Relaxed structures: IrCoSi2

Biaxial strain was applied to IrCoSi2 in the (001) plane. Positive strain is tensile. The atoms and the rest of the lattice relaxed, so that the only stress is the imposed one.

IrCoSi2 (P21), +1.2% biaxial strain in the (001) plane, relaxed in PBEsol (GPAW):
{"group": "P2_1", "cell": {"a": 4.521, "b": 4.654, "c": 4.623, "beta": 90.22}, "sites": [["Co", "2a", 0.1525, 0.1547, 0.9095], ["Ir", "2a", 0.3462, 0.8514, 0.3947], ["Si", "2a", 0.1486, 0.3414, 0.3913], ["Si", "2a", 0.3271, 0.6525, 0.9124]]}

IrCoSi2 (P21), +2.4% biaxial strain in the (001) plane, relaxed in PBEsol (GPAW):
{"group": "P2_1", "cell": {"a": 4.463, "b": 4.709, "c": 4.677, "beta": 90.35}, "sites": [["Co", "2a", 0.1524, 0.1529, 0.912], ["Ir", "2a", 0.348, 0.8522, 0.3938], ["Si", "2a", 0.1482, 0.3407, 0.3894], ["Si", "2a", 0.3299, 0.6541, 0.9135]]}

IrCoSi2 (P21), +3.6% biaxial strain in the (001) plane, relaxed in PBEsol (GPAW):
{"group": "P2_1", "cell": {"a": 4.414, "b": 4.764, "c": 4.732, "beta": 90.43}, "sites": [["Co", "2a", 0.1513, 0.1507, 0.914], ["Ir", "2a", 0.3502, 0.8534, 0.3924], ["Si", "2a", 0.1472, 0.34, 0.3876], ["Si", "2a", 0.3324, 0.6559, 0.9144]]}

IrCoSi2 (P21), +3.6% biaxial strain in the (001) plane, other dimensions held, relaxed in PBEsol (GPAW):
{"group": "P2_1", "cell": {"a": 4.584, "b": 4.764, "c": 4.732, "beta": 90.09}, "sites": [["Co", "2a", 0.1493, 0.1524, 0.911], ["Ir", "2a", 0.349, 0.8537, 0.3926], ["Si", "2a", 0.1485, 0.3394, 0.3936], ["Si", "2a", 0.3281, 0.6545, 0.9143]]}
